Relaxed structures from a DFT study of F on Se's site in CdSe (P63mc)

They can include metastable forms and reference structures, such as a clean host or a free molecule. Learned potentials proposed many of the starting structures, and made any amorphous part.

A periodic cell (Cd24FSe23, charge +1), relaxed in r2SCAN+rVV10:
48
Lattice="8.6326 0 -7.0431 -4.3163 7.476 -7.0431 4.3163 7.476 7.0431" pbc="T T T"
Cd 4.325 4.975 -10.56
Cd 2.308 8.815 -10.484
Cd 6.37 8.809 -10.495
Se 4.266 4.97 -7.918
Se 2.169 8.74 -7.871
Se 6.411 8.718 -7.876
Cd 2.127 6.23 -7.021
Cd 6.395 6.209 -7.024
Cd 8.598 9.936 -7.025
Cd 6.472 13.648 -7.025
Cd 4.297 9.951 -6.897
Se 4.46 2.526 -4.391
Se 6.546 6.17 -4.38
Se -2.211 6.332 -4.381
Se 2.166 6.279 -4.38
Se -0.083 9.992 -4.373
Se 8.634 9.961 -4.384
Se 6.545 13.817 -4.383
Se 4.331 9.991 -4.281
F 8.657 2.518 -3.827
Cd 2.273 1.274 -3.555
Cd 4.325 5.023 -3.525
Cd -0.022 5.071 -3.548
Cd 6.504 8.682 -3.485
Cd 2.113 8.769 -3.481
Cd 0.068 12.488 -3.508
Cd 4.398 12.523 -3.484
Cd 8.652 4.853 -3.449
Se 2.211 1.201 -0.89
Se -0.034 5.038 -0.883
Se 4.313 4.983 -0.883
Se 10.712 8.657 -0.905
Se -0.013 12.426 -0.869
Se 8.62 4.927 -0.83
Se 2.132 8.706 -0.833
Se 6.45 8.712 -0.837
Se 4.301 12.446 -0.839
Cd -0.022 2.469 -0.702
Cd 4.318 2.518 0.027
Cd 2.171 6.208 0.016
Cd 6.466 6.218 0.009
Cd 8.598 9.971 0.015
Cd 2.127 13.656 0.025
Cd 4.289 9.951 0.052
Se 2.144 6.119 2.655
Se 6.53 6.247 2.653
Se 4.337 9.982 2.722
Cd 2.143 8.644 3.472

A periodic cell (Cd24FSe23, charge -1), relaxed in r2SCAN+rVV10:
48
Lattice="8.6326 0 -7.0431 -4.3163 7.476 -7.0431 4.3163 7.476 7.0431" pbc="T T T"
Cd 2.935 8.764 -10.615
Cd 5.703 8.809 -10.643
Se 6.439 8.732 -7.952
Se 4.295 4.915 -7.922
Se 2.115 8.71 -7.936
Cd 6.42 6.25 -7.078
Cd 2.171 6.242 -7.035
Cd 4.277 9.872 -6.973
Cd 8.589 9.912 -7.008
Cd 6.456 13.623 -7.019
Cd 4.339 2.464 -6.904
Cd -0.007 9.91 -6.917
F 8.814 3.368 -4.968
Se 2.234 6.192 -4.378
Se 6.452 6.235 -4.408
Se 8.668 9.894 -4.351
Se 6.482 13.7 -4.382
Se 4.65 2.334 -4.286
Se -2.122 6.245 -4.349
Se -0.317 9.829 -4.292
Se 4.219 9.947 -4.322
Cd 0.039 4.968 -3.558
Cd 8.671 5.09 -3.582
Cd 8.66 12.431 -3.566
Cd 2.364 1.227 -3.491
Cd 4.366 4.843 -3.516
Cd 1.974 8.708 -3.532
Cd 6.44 8.728 -3.494
Cd 0.035 12.329 -3.54
Cd 4.351 12.457 -3.493
Se 8.629 4.894 -0.935
Se -0.026 5.012 -0.907
Se 2.145 8.71 -0.867
Se 0 12.406 -0.875
Se 2.141 1.216 -0.832
Se 4.303 4.92 -0.849
Se 6.507 8.695 -0.831
Se 10.825 8.695 -0.789
Se 4.314 12.436 -0.836
Cd 0.02 2.539 0.015
Cd 2.149 6.205 0.006
Cd 6.484 6.169 -0.015
Cd 4.316 9.931 0.025
Cd 2.133 13.657 0.068
Se 6.484 6.191 2.648
Se 2.253 6.261 2.66
Se 4.455 9.912 2.681
Cd 2.259 8.739 3.597

A periodic cell (Cd24FSe23, atomic moments summing to 0.5 μB), relaxed in r2SCAN+rVV10:
48
Lattice="8.6326 0 -7.0431 -4.3163 7.476 -7.0431 4.3163 7.476 7.0431" pbc="T T T"
Cd 6.28 8.849 -10.679
Se 2.2 8.728 -8.002
Se 6.399 8.742 -8.01
Se 4.288 4.953 -7.933
Cd 2.149 6.247 -7.058
Cd 6.436 6.25 -7.109
Cd 8.574 9.929 -7.06
Cd 4.294 9.955 -6.959
Cd 8.612 2.46 -6.825
Se 4.413 2.491 -4.354
F 8.63 2.57 -4.426
Se 6.514 6.178 -4.449
Se -2.174 6.282 -4.356
Se 2.13 6.25 -4.4
Se 8.652 9.923 -4.404
Se -0.072 9.985 -4.433
Se 6.541 13.787 -4.424
Se 4.321 9.998 -4.334
Cd 6.723 1.374 -3.626
Cd 8.636 4.807 -3.613
Cd 4.311 5.019 -3.552
Cd 2.214 1.278 -3.453
Cd -0.013 4.978 -3.456
Cd 6.492 8.672 -3.522
Cd 10.816 8.685 -3.473
Cd 2.107 8.752 -3.523
Cd 8.636 12.424 -3.543
Cd 0.059 12.463 -3.521
Cd 4.383 12.534 -3.515
Se 8.611 4.918 -0.946
Se 4.305 4.983 -0.896
Se 2.131 8.71 -0.869
Se 6.463 8.702 -0.871
Se -0.011 12.435 -0.872
Se 4.308 12.453 -0.866
Se 2.123 1.245 -0.786
Se -0.014 4.925 -0.785
Se 10.799 8.721 -0.802
Cd 4.352 2.478 -0.05
Cd 2.153 6.221 0.023
Cd 6.479 6.198 -0.016
Cd 10.752 6.185 -0.032
Cd 4.3 9.952 0.017
Cd 8.604 9.95 0.04
Cd 2.144 13.672 0.036
Se 6.513 6.264 2.643
Se 2.157 6.165 2.678
Se 4.341 9.956 2.673

A periodic cell (Cd24FSe23, charge +1), relaxed in r2SCAN+rVV10:
48
Lattice="8.6326 0 -7.0431 -4.3163 7.476 -7.0431 4.3163 7.476 7.0431" pbc="T T T"
Cd 4.303 4.985 -10.526
Se 2.173 8.71 -8.04
Se 4.264 4.959 -7.898
Se 6.443 8.732 -7.894
Cd 6.418 6.209 -7.062
Cd 6.428 13.63 -7.089
Cd 2.121 6.24 -7.044
Cd 8.63 9.947 -6.989
Cd 4.245 9.963 -7.022
Cd 8.498 2.512 -6.908
F 8.159 2.752 -4.59
Se 0.097 10.021 -4.465
Se 4.28 2.53 -4.38
Se -2.136 6.171 -4.386
Se 6.447 6.213 -4.421
Se 2.106 6.268 -4.391
Se 4.398 10.02 -4.4
Se 8.682 9.965 -4.354
Se 6.554 13.799 -4.442
Cd 6.503 1.359 -3.644
Cd 8.554 4.891 -3.618
Cd 0.029 4.893 -3.467
Cd 4.267 5.031 -3.518
Cd 10.798 8.65 -3.463
Cd 6.527 8.706 -3.521
Cd 2.257 8.763 -3.514
Cd 0.064 12.488 -3.487
Cd 4.399 12.53 -3.522
Cd 2.163 1.243 -3.408
Cd -1.629 8.477 -3.357
Se 8.594 4.92 -0.971
Se 4.299 4.969 -0.875
Se 2.13 8.697 -0.87
Se 6.418 8.681 -0.883
Se -0.007 12.426 -0.853
Se 4.303 12.444 -0.881
Se -0.015 4.962 -0.798
Se 10.735 8.695 -0.797
Se 2.052 1.269 -0.733
Cd 4.317 2.454 -0.091
Cd 2.168 6.218 0.043
Cd 6.467 6.196 -0.003
Cd 4.28 9.949 0.017
Cd 8.539 9.938 0.015
Cd 2.153 13.685 -0.007
Se 2.134 6.126 2.69
Se 6.524 6.258 2.654
Se 4.316 9.898 2.676

A periodic cell (Cd24FSe23, charge +1), relaxed in r2SCAN+rVV10:
48
Lattice="8.6326 0 -7.0431 -4.3163 7.476 -7.0431 4.3163 7.476 7.0431" pbc="T T T"
Cd 6.332 8.841 -10.584
Se 4.266 4.998 -7.961
Se 6.409 8.761 -7.955
Se 2.173 8.767 -7.949
Cd 4.281 2.531 -7.057
Cd 2.131 6.272 -7.065
Cd 6.396 6.262 -7.101
Cd 8.591 9.958 -7.064
Cd 6.461 13.657 -7.072
Cd 4.293 9.961 -6.938
Se 6.504 6.208 -4.451
Se 4.457 2.542 -4.419
Se -2.225 6.342 -4.406
Se 2.153 6.306 -4.419
Se -0.09 10.007 -4.422
Se 8.629 9.96 -4.422
Se 6.536 13.827 -4.434
Se 4.319 10.021 -4.324
F 8.646 2.48 -3.934
Cd 2.274 1.296 -3.564
Cd 4.302 5.037 -3.561
Cd -0.03 5.093 -3.572
Cd 8.623 12.448 -3.564
Cd 6.654 1.357 -3.534
Cd 8.634 4.991 -3.516
Cd 6.483 8.705 -3.516
Cd 2.105 8.791 -3.511
Cd 4.387 12.554 -3.511
Se 2.213 1.232 -0.894
Se 8.621 4.937 -0.898
Se 4.325 5.018 -0.918
Se -0.029 5.054 -0.899
Se 2.138 8.742 -0.868
Se 6.457 8.732 -0.871
Se 10.716 8.685 -0.919
Se -0.011 12.451 -0.906
Se 4.303 12.473 -0.867
Cd -0.019 2.488 -0.65
Cd 4.345 2.553 -0.02
Cd 2.179 6.244 -0.037
Cd 6.49 6.237 -0.023
Cd 4.303 9.977 0.027
Cd 2.127 13.675 -0.002
Se 2.161 6.162 2.605
Se 6.522 6.273 2.622
Se 4.344 10.009 2.697
Cd 4.382 5.018 3.499
Cd 2.157 8.68 3.452

A periodic cell (Cd24FSe23, atomic moments summing to 0.5 μB), relaxed in r2SCAN+rVV10:
48
Lattice="8.6326 0 -7.0431 -4.3163 7.476 -7.0431 4.3163 7.476 7.0431" pbc="T T T"
Cd 6.307 8.806 -10.697
Se 2.19 8.705 -8.016
Se 6.407 8.723 -8.041
Se 4.282 4.944 -7.944
Cd 2.14 6.229 -7.062
Cd 6.44 6.235 -7.142
Cd 8.564 9.913 -7.064
Cd 6.437 13.661 -7.058
Cd 4.297 9.911 -7.006
Cd 8.617 2.461 -6.851
F 8.686 2.213 -4.562
Se 6.462 6.228 -4.473
Se -0.082 9.966 -4.456
Se 4.42 2.484 -4.369
Se 2.137 6.236 -4.409
Se -2.161 6.253 -4.372
Se 8.646 9.898 -4.409
Se 4.275 10.014 -4.379
Se 6.544 13.781 -4.409
Cd 6.726 1.371 -3.634
Cd 8.612 4.972 -3.58
Cd 8.64 12.403 -3.551
Cd 2.228 1.278 -3.461
Cd -0.002 4.977 -3.459
Cd 4.31 4.999 -3.549
Cd 2.092 8.739 -3.543
Cd 6.438 8.728 -3.53
Cd 0.051 12.43 -3.51
Cd 4.372 12.539 -3.537
Se 8.611 4.906 -0.932
Se 4.303 4.971 -0.9
Se 2.125 8.705 -0.894
Se 6.452 8.688 -0.877
Se -0.02 12.424 -0.867
Se 4.308 12.435 -0.889
Se 2.119 1.234 -0.8
Se -0.011 4.908 -0.793
Se 10.798 8.711 -0.82
Cd 4.353 2.463 -0.069
Cd 2.144 6.217 -0.016
Cd 6.466 6.191 0
Cd 4.29 9.937 0.004
Cd 8.601 9.94 0.021
Cd 2.153 13.657 0.016
Se 2.182 6.185 2.644
Se 6.49 6.261 2.652
Se 4.37 9.967 2.657
Cd 2.219 8.711 3.556

A periodic cell (Cd24FSe23, atomic moments summing to 0.5 μB), relaxed in r2SCAN+rVV10:
48
Lattice="8.6326 0 -7.0431 -4.3163 7.476 -7.0431 4.3163 7.476 7.0431" pbc="T T T"
Cd 6.277 8.862 -10.699
Se 2.205 8.717 -7.998
Se 6.408 8.749 -8.035
Se 4.303 4.959 -7.945
Cd 2.158 6.235 -7.06
Cd 6.449 6.264 -7.124
Cd 8.576 9.935 -7.061
Cd -2.155 6.205 -7.004
Cd 4.298 9.948 -6.988
Cd 8.62 2.475 -6.836
F 8.66 2.344 -4.516
Se 6.495 6.217 -4.458
Se -0.071 9.981 -4.451
Se 4.429 2.505 -4.359
Se 2.133 6.248 -4.405
Se -2.163 6.289 -4.353
Se 8.651 9.903 -4.407
Se 4.295 10.024 -4.358
Se 6.558 13.81 -4.417
Cd 6.735 1.403 -3.608
Cd 8.622 4.84 -3.626
Cd 8.644 12.414 -3.557
Cd 2.237 1.293 -3.456
Cd -0.005 4.98 -3.459
Cd 4.314 5.027 -3.546
Cd 6.456 8.713 -3.526
Cd 2.106 8.75 -3.533
Cd 0.054 12.455 -3.52
Cd 4.391 12.56 -3.535
Se 8.631 4.922 -0.955
Se 4.315 4.992 -0.894
Se 2.134 8.72 -0.88
Se 6.464 8.703 -0.873
Se 0.002 12.444 -0.873
Se 4.313 12.455 -0.883
Se 2.13 1.254 -0.791
Se -0.006 4.932 -0.793
Se 10.808 8.733 -0.815
Cd 4.365 2.487 -0.065
Cd 2.156 6.232 0.005
Cd 6.495 6.201 -0.011
Cd 10.764 6.2 -0.027
Cd 4.302 9.96 0.005
Cd 8.605 9.958 0.031
Se 6.505 6.273 2.645
Se 2.161 6.179 2.66
Se 4.368 9.969 2.659
Cd 2.214 8.704 3.561

A periodic cell (Cd24FSe23, charge -1), relaxed in r2SCAN+rVV10:
48
Lattice="8.6326 0 -7.0431 -4.3163 7.476 -7.0431 4.3163 7.476 7.0431" pbc="T T T"
F 4.8 9.077 -12.073
Se 4.264 4.96 -7.954
Se 2.197 8.722 -7.981
Se 6.37 8.73 -8.007
Cd 6.399 6.238 -7.051
Cd 8.542 9.945 -7.074
Cd 0.057 9.961 -7.081
Cd 4.296 2.489 -6.997
Cd 2.139 6.261 -7.039
Cd 4.251 10.016 -6.962
Cd 6.433 13.728 -6.891
Se 4.407 2.49 -4.368
Se -2.126 6.127 -4.378
Se 2.097 6.262 -4.373
Se 6.496 6.273 -4.415
Se -0.034 10.02 -4.411
Se 8.607 10.001 -4.416
Se 4.307 10.081 -4.317
Se 6.515 14.084 -4.281
Cd 2.23 1.251 -3.574
Cd 7.036 1.933 -3.604
Cd 8.354 4.372 -3.569
Cd 4.317 5.02 -3.6
Cd 10.706 8.587 -3.552
Cd -2.148 8.653 -3.621
Cd 8.524 12.533 -3.58
Cd 0.019 4.875 -3.457
Cd 6.458 8.738 -3.513
Cd 2.136 8.774 -3.499
Cd 4.418 12.638 -3.538
Se 2.221 1.208 -0.918
Se 4.277 4.99 -0.911
Se 8.664 5.003 -0.863
Se 6.456 8.696 -0.855
Se 10.762 8.707 -0.886
Se 4.308 12.442 -0.878
Se -0.044 4.909 -0.795
Se 2.098 8.676 -0.837
Se -0.059 12.472 -0.839
Cd 0.023 2.375 -0.028
Cd 6.472 6.174 -0.004
Cd 4.284 9.942 -0.001
Cd 2.142 13.678 0.012
Cd 2.127 6.174 0.095
Se 1.905 6.045 2.727
Se 6.432 6.209 2.66
Se 4.285 9.862 2.661
Cd 4.208 5.056 3.545

A periodic cell (Cd24FSe23, charge -1), relaxed in r2SCAN+rVV10:
48
Lattice="8.6326 0 -7.0431 -4.3163 7.476 -7.0431 4.3163 7.476 7.0431" pbc="T T T"
Se 2.15 8.695 -8.27
Se 6.418 8.669 -7.951
Se 4.268 4.937 -7.919
Cd 6.497 6.143 -7.112
Cd -2.199 6.265 -7.058
Cd 2.119 6.291 -7.146
Cd 4.193 9.868 -7.113
Cd 8.566 9.951 -7.079
Cd 8.416 2.302 -6.296
Se 2.127 6.215 -4.46
Se 0.07 9.979 -4.523
Se 4.301 9.963 -4.452
Se 4.334 2.41 -4.36
Se 6.515 6.178 -4.437
Se -2.159 6.265 -4.376
Se 8.624 9.981 -4.432
Se 6.459 13.76 -4.401
Cd 6.955 1.513 -4.068
F 9.554 3.059 -3.89
Cd 4.31 4.936 -3.612
Cd 6.47 8.699 -3.581
Cd -2.086 8.783 -3.557
Cd 4.321 12.476 -3.566
Cd 8.725 5.072 -3.475
Cd 2.162 8.7 -3.545
Cd 8.594 12.487 -3.536
Cd 2.132 1.288 -3.392
Cd -0.007 4.968 -3.436
Se 4.262 4.945 -0.944
Se 8.559 4.935 -0.851
Se 2.087 8.659 -0.901
Se 6.399 8.701 -0.926
Se 10.729 8.694 -0.915
Se -0.04 12.448 -0.905
Se 4.258 12.449 -0.904
Se -0.051 4.699 -0.779
Se 1.967 1.326 -0.731
Cd 4.333 2.391 -0.167
Cd 2.048 6.117 -0.072
Cd 6.389 6.217 -0.013
Cd 10.725 6.215 -0.002
Cd 4.242 9.943 -0.024
Cd 8.573 9.898 0.034
Se 2.213 6.273 2.575
Se 6.467 6.284 2.646
Se 4.317 9.98 2.619
Cd 4.329 4.969 3.481
Cd 2.158 8.743 3.517

A periodic cell (Cd48FSe47, charge +1), relaxed in r2SCAN+rVV10:
96
Lattice="0 0 14.0861 12.9489 7.476 0 0 14.9521 0" pbc="T T T"
Cd 4.363 2.544 0.026
Cd 2.241 6.229 0.022
Cd 4.327 9.969 0.021
Cd 8.608 10.021 0.014
Cd 2.125 13.653 0.017
Cd 10.732 13.704 0.028
Cd 8.642 17.442 0.013
Cd 10.826 21.124 0.02
Se 6.521 6.252 2.622
Se 0.01 9.923 2.613
Se 6.445 13.733 2.613
Se 4.207 2.525 2.664
Se 2.122 6.114 2.664
Se 10.877 6.312 2.659
Se 4.325 9.977 2.665
Se 8.757 9.986 2.656
Se 10.836 13.58 2.667
Se 2.084 13.808 2.659
Se 8.647 17.436 2.657
F 12.942 9.955 3.084
Cd 4.375 5.027 3.528
Cd 2.166 8.654 3.489
Cd 6.545 8.758 3.486
Cd 0.014 12.393 3.521
Cd 4.259 12.51 3.489
Cd 8.575 12.488 3.524
Cd 10.807 16.122 3.489
Cd 6.422 16.238 3.487
Cd 8.699 19.965 3.487
Cd 2.01 1.343 3.557
Cd 0.005 4.794 3.554
Cd 10.944 8.8 3.551
Se 2.165 8.711 6.132
Se 6.492 8.727 6.128
Se 4.304 12.465 6.131
Se 6.471 16.198 6.13
Se 10.792 16.187 6.133
Se 8.642 19.936 6.13
Se 2.116 1.283 6.184
Se 0.001 4.922 6.182
Se 4.337 4.995 6.164
Se 10.856 8.749 6.179
Se 0.003 12.435 6.157
Se 8.613 12.469 6.162
Cd 2.163 6.229 7.007
Cd 6.499 6.244 7.027
Cd 0.003 9.94 7.033
Cd 4.324 9.968 7.002
Cd 8.642 9.969 7
Cd 2.151 13.709 7.003
Cd 6.45 13.714 7.035
Cd 10.784 13.704 7.004
Cd 8.634 17.442 7.01
Cd 4.334 17.452 7.014
Cd 10.795 21.174 7.001
Cd 0.007 2.493 7.202
Se 2.183 6.235 9.656
Se 6.499 6.244 9.67
Se 0.01 9.945 9.677
Se 4.332 9.972 9.651
Se 8.629 9.986 9.65
Se 2.166 13.693 9.653
Se 6.462 13.721 9.68
Se 10.802 13.713 9.653
Se 4.335 17.442 9.665
Se 8.645 17.444 9.658
Se 10.788 21.178 9.651
Se 0.006 2.491 9.841
Cd 4.341 4.983 10.513
Cd 8.635 12.482 10.512
Cd 12.944 19.927 10.508
Cd 0.017 5.049 10.566
Cd 2.186 8.725 10.552
Cd 6.48 8.737 10.552
Cd 10.73 8.697 10.562
Cd 4.318 12.45 10.557
Cd 2.214 16.157 10.566
Cd 6.493 16.211 10.559
Cd 10.791 16.198 10.555
Cd 8.638 19.928 10.55
Se 4.366 4.998 13.172
Se 0.01 5.06 13.245
Se 2.189 8.705 13.203
Se 6.488 8.741 13.202
Se 10.739 8.687 13.247
Se 0.003 12.419 13.166
Se 4.293 12.453 13.205
Se 8.61 12.479 13.169
Se 6.479 16.216 13.208
Se 10.781 16.176 13.204
Se 8.665 19.927 13.201
Se 2.225 16.166 13.251
Cd 0.007 2.501 13.492
Cd 6.522 6.247 14.063
Cd 0.008 9.924 14.052
Cd 6.444 13.72 14.055

A periodic cell (Cd48FSe47, charge -1), relaxed in r2SCAN+rVV10:
96
Lattice="0 0 14.0861 12.9489 7.476 0 0 14.9521 0" pbc="T T T"
Cd 2.155 6.234 0.022
Cd 6.47 6.223 0.036
Cd 0.003 9.943 0.015
Cd 4.335 9.982 0.035
Cd 6.463 13.71 0.024
Cd 10.773 13.714 0.008
Cd 8.601 17.454 0.035
Cd 4.257 2.496 0.125
Cd 8.67 9.964 0.116
Cd 2.128 13.669 0.078
Cd 10.797 21.147 0.087
F 0.294 3.427 2.011
Se 3.983 2.358 2.744
Se 6.452 6.192 2.68
Se 10.758 6.234 2.698
Se 2.222 6.274 2.663
Se 8.941 9.848 2.738
Se 0.004 9.895 2.658
Se 4.441 9.973 2.683
Se 2.132 13.74 2.698
Se 6.485 13.67 2.673
Se 10.756 13.683 2.654
Se 8.519 17.388 2.686
Cd 1.354 1.383 3.379
Cd 11.528 8.839 3.381
Cd 12.924 19.896 3.448
Cd 4.302 4.862 3.503
Cd 0.032 5.058 3.477
Cd 6.666 8.709 3.516
Cd 2.251 8.766 3.539
Cd 8.622 12.348 3.522
Cd 4.281 12.481 3.541
Cd 6.269 16.186 3.513
Cd 10.727 16.188 3.518
Cd 8.626 19.898 3.546
Se 2.135 1.263 6.07
Se 10.781 8.725 6.092
Se 12.938 12.349 6.113
Se 12.934 19.931 6.139
Se 4.336 4.964 6.166
Se 2.154 8.711 6.185
Se 6.49 8.725 6.175
Se 8.595 12.436 6.178
Se 4.292 12.453 6.201
Se 6.437 16.199 6.172
Se 10.776 16.186 6.172
Se 8.634 19.928 6.208
Cd 2.134 6.179 6.963
Cd 10.802 6.278 7.036
Cd 10.796 13.662 6.967
Cd 2.122 13.758 7.004
Cd 8.604 17.43 7.049
Cd 12.936 17.462 7.033
Cd 4.249 2.472 7.053
Cd 6.477 6.237 7.061
Cd 12.933 9.834 7.102
Cd 8.674 9.937 7.069
Cd 4.323 9.956 7.061
Cd 6.449 13.712 7.062
Se 2.179 6.244 9.63
Se 10.769 13.719 9.636
Se 4.287 2.478 9.708
Se 6.464 6.235 9.719
Se 10.791 6.247 9.701
Se 4.334 9.974 9.716
Se 8.652 9.96 9.724
Se 12.943 9.983 9.731
Se 2.145 13.722 9.674
Se 6.477 13.714 9.723
Se 8.607 17.441 9.709
Se 12.944 17.444 9.692
Cd 0 5.047 10.504
Cd 2.134 1.239 10.625
Cd 4.301 4.971 10.584
Cd 8.632 4.985 10.574
Cd 2.161 8.719 10.561
Cd 6.49 8.727 10.614
Cd 10.804 8.724 10.642
Cd 0 12.468 10.567
Cd 4.301 12.477 10.575
Cd 8.641 12.459 10.586
Cd 6.446 16.206 10.616
Cd 10.779 16.199 10.566
Se 12.939 12.542 13.143
Se 4.311 4.963 13.235
Se 8.63 4.987 13.225
Se 2.184 8.73 13.21
Se 8.618 12.442 13.237
Se 4.301 12.472 13.223
Se 10.76 16.208 13.219
Se 12.937 19.913 13.219
Se 2.123 1.231 13.268
Se 6.512 8.731 13.266
Se 10.832 8.72 13.296
Se 6.421 16.215 13.261
Cd 0.012 2.588 14.079

A periodic cell (Cd48FSe47, charge +1), relaxed in r2SCAN+rVV10:
96
Lattice="0 0 14.0861 12.9489 7.476 0 0 14.9521 0" pbc="T T T"
Cd 4.359 2.54 0.014
Cd 2.227 6.234 0.008
Cd 4.321 9.972 0.011
Cd 8.602 10.017 0.011
Cd 2.135 13.651 0.011
Cd 10.732 13.708 0.011
Cd 8.645 17.449 0.005
Cd 10.824 21.125 0.009
Se 2.13 6.119 2.649
Se 6.513 6.247 2.606
Se 0.007 9.926 2.617
Se 6.449 13.724 2.612
Se 4.208 2.513 2.655
Se 10.872 6.318 2.651
Se 4.325 9.969 2.657
Se 8.757 9.994 2.652
Se 10.83 13.594 2.652
Se 2.081 13.788 2.653
Se 8.64 17.443 2.652
F 0.015 2.5 3.24
Cd 4.377 5.012 3.534
Cd 8.691 5.018 3.485
Cd 2.162 8.656 3.486
Cd 6.542 8.748 3.483
Cd 0 12.396 3.537
Cd 4.269 12.499 3.485
Cd 8.585 12.489 3.539
Cd 10.803 16.13 3.488
Cd 6.423 16.224 3.487
Cd 2.04 1.315 3.577
Cd 0.007 4.845 3.575
Cd 10.934 8.799 3.569
Se 2.165 8.707 6.133
Se 6.49 8.731 6.13
Se 4.305 12.469 6.132
Se 6.468 16.202 6.133
Se 10.806 16.184 6.132
Se 8.647 19.938 6.132
Se 2.115 1.276 6.192
Se 0.004 4.924 6.19
Se 4.343 4.995 6.171
Se 10.846 8.746 6.187
Se 0.005 12.437 6.175
Se 8.614 12.47 6.175
Cd 4.32 2.494 7.008
Cd 2.163 6.223 7.008
Cd 6.507 6.247 7.033
Cd 0.011 9.937 7.038
Cd 4.321 9.97 6.998
Cd 8.645 9.966 7.009
Cd 2.156 13.711 7.013
Cd 6.447 13.718 7.038
Cd 10.795 13.7 7.007
Cd 8.64 17.437 6.994
Cd 10.797 21.181 7.009
Cd 0.003 2.488 7.215
Se 4.325 9.974 9.649
Se 8.643 17.441 9.645
Se 4.32 2.495 9.655
Se 2.168 6.231 9.657
Se 6.497 6.242 9.679
Se 0.012 9.948 9.682
Se 8.643 9.97 9.658
Se 2.159 13.705 9.661
Se 6.466 13.718 9.681
Se 10.802 13.706 9.657
Se 10.803 21.184 9.658
Se 0.008 2.495 9.837
Cd 4.332 4.99 10.516
Cd 2.185 8.719 10.542
Cd 6.479 8.739 10.542
Cd 0.006 12.448 10.517
Cd 4.313 12.454 10.543
Cd 8.636 12.467 10.511
Cd 6.485 16.217 10.542
Cd 10.789 16.194 10.543
Cd 8.651 19.924 10.534
Cd 0.011 5.05 10.575
Cd 10.744 8.691 10.572
Cd 2.222 16.166 10.573
Se 4.346 4.994 13.167
Se 0.004 5.05 13.241
Se 2.18 8.708 13.194
Se 6.481 8.744 13.195
Se 10.738 8.688 13.235
Se 0.006 12.427 13.172
Se 4.301 12.458 13.195
Se 8.612 12.47 13.164
Se 2.224 16.165 13.238
Se 6.479 16.222 13.194
Se 10.787 16.183 13.195
Se 8.657 19.933 13.187
Cd 0.005 2.489 13.47
Cd 6.503 6.244 14.041
Cd 6.457 13.72 14.045
Cd 0.01 9.935 14.052

A periodic cell (Cd48FSe47, charge -1), relaxed in r2SCAN+rVV10:
96
Lattice="0 0 14.0861 12.9489 7.476 0 0 14.9521 0" pbc="T T T"
Cd 2.149 6.234 0.045
Cd 6.465 6.218 0.034
Cd 0.002 9.951 0.01
Cd 4.332 9.98 0.038
Cd 6.45 13.705 0.039
Cd 10.769 13.716 0.02
Cd 8.602 17.464 0.045
Cd 4.268 2.486 0.126
Cd 8.656 9.97 0.129
Cd 2.129 13.681 0.08
Cd 10.802 21.163 0.085
F 0.398 3.412 1.992
Se 3.971 2.37 2.736
Se 6.455 6.192 2.677
Se 10.756 6.246 2.71
Se 2.22 6.29 2.677
Se 8.944 9.838 2.743
Se 4.439 9.949 2.682
Se 2.154 13.745 2.696
Se 6.487 13.681 2.68
Se 10.765 13.684 2.662
Se 8.506 17.403 2.69
Se 12.941 17.407 2.66
Cd 1.349 1.37 3.395
Cd 11.528 8.807 3.422
Cd 4.308 4.864 3.498
Cd 0.04 5.035 3.454
Cd 6.662 8.71 3.521
Cd 2.223 8.783 3.533
Cd 8.626 12.336 3.513
Cd 4.29 12.466 3.523
Cd 6.251 16.198 3.511
Cd 10.733 16.199 3.508
Cd 8.636 19.912 3.539
Cd 12.937 19.937 3.466
Se 2.137 1.255 6.079
Se 10.776 8.717 6.108
Se 12.945 12.374 6.101
Se 12.931 19.921 6.139
Se 4.338 4.96 6.161
Se 2.148 8.715 6.185
Se 6.489 8.721 6.181
Se 8.595 12.439 6.172
Se 4.289 12.451 6.181
Se 6.434 16.194 6.17
Se 10.774 16.185 6.161
Se 8.64 19.918 6.196
Cd 2.143 6.186 6.979
Cd 10.799 6.264 7.018
Cd 10.797 13.663 6.977
Cd 2.123 13.75 6.985
Cd 12.933 17.444 7.037
Cd 4.251 2.459 7.05
Cd 6.475 6.224 7.057
Cd 8.672 9.942 7.069
Cd 12.932 9.862 7.072
Cd 4.322 9.955 7.05
Cd 6.45 13.705 7.055
Cd 8.602 17.418 7.051
Se 2.169 6.233 9.649
Se 10.766 13.714 9.645
Se 4.295 2.486 9.709
Se 6.456 6.236 9.716
Se 10.785 6.247 9.689
Se 4.331 9.972 9.706
Se 8.645 9.958 9.727
Se 12.939 9.988 9.724
Se 2.14 13.717 9.658
Se 6.473 13.714 9.71
Se 8.611 17.442 9.704
Se 12.943 17.439 9.692
Cd 12.943 12.499 10.529
Cd 2.136 1.242 10.604
Cd 4.3 4.973 10.596
Cd 8.636 4.995 10.573
Cd 2.165 8.72 10.562
Cd 6.486 8.726 10.616
Cd 10.806 8.723 10.64
Cd 4.289 12.478 10.567
Cd 8.633 12.451 10.591
Cd 6.451 16.205 10.61
Cd 10.78 16.194 10.571
Cd 12.942 19.941 10.567
Se 4.3 4.965 13.248
Se 8.64 5.001 13.222
Se 2.178 8.726 13.221
Se 8.611 12.441 13.244
Se 4.289 12.467 13.221
Se 12.939 12.54 13.166
Se 10.761 16.218 13.227
Se 12.937 19.92 13.21
Se 6.504 8.726 13.266
Se 10.829 8.73 13.291
Se 2.13 16.178 13.254
Se 6.43 16.216 13.268
Cd 0.024 2.579 14.065
